Sr4MgTe5 (R-3m)

This crystal was built from Ca4MgTe5 (R-3m) by replacing Ca by Sr.

r2SCAN: meta-GGA DFT (our DFT code), gave the structure
HSE06: hybrid DFT (our DFT code), at the r2SCAN geometry
PBEsol: plane-wave DFT (our DFT code), relaxed for itself
PET-OMAD-S: machine-learned potential, relaxed for itself

Computing times, on virtual CPUs of a shared AMD EPYC server
Method | k-points | One run
r2SCAN (our DFT code) | 9×9×9 | 2.2 min on 2 CPUs
r2SCAN (VASP) | 9×9×9 | not given
PBEsol (our DFT code) | 9×9×9 | 83 s on 2 CPUs
HSE06 (our DFT code) | 9×9×9 | 90 s on 16 CPUs
PET-OMAD-S | n/a | under 1 s on 1 CPU
One run is the wall time to compute the 10-atom cell from scratch, at fixed geometry with those k-points, plus any analysis of its bands, orbitals and charges, which differs between methods.

Spin-orbit coupling is left out of the properties listed below, though the crystal holds Te.

The crystal is trigonal (R-3m). Its primitive cell in extended XYZ format, in Å:
10
Lattice="2.3151 4.0098 0 -2.3151 4.0098 0 0 -2.6732 18.9942" pbc="T T T"
Mg 0 0 0
Sr 0 0 11.471
Sr 0 5.346 7.523
Sr 0 2.673 3.574
Sr 0 2.673 15.42
Te 0 2.673 9.497
Te 0 0 5.548
Te 0 5.346 13.446
Te 0 0 17.425
Te 0 5.346 1.569

Sr has 6 Te at 3.32 to 3.34 Å; Mg has 6 Te at 3.10 Å.

At 0 K, PBEsol finds no imaginary vibration at the zone centre.

Property | r2SCAN | HSE06 | PBEsol | PET-OMAD-S
Band gap (eV) | 2.09 | 2.41 | 1.51 | n/a
Formation energy (eV/atom) | −1.805 | n/a | −1.538 | −1.540
Volume per atom (Å³) | 35.27 | n/a | 33.85 | 33.74
Bulk modulus (GPa) | n/a | n/a | 38 | 37
Harmonic-mean electron mass (m_e) | 0.382 | 0.366 | 0.354 | n/a
Harmonic-mean hole mass (m_e) | 0.45 | 0.41 | 0.35 | n/a
Shear modulus (GPa) | n/a | n/a | 21 | 21

In r2SCAN the gap is indirect; the valence edge is mainly Te p; the conduction edge is mainly Sr d. Local-orbital optB88-vdW in the program CP2K has no result, as it failed a test of convergence.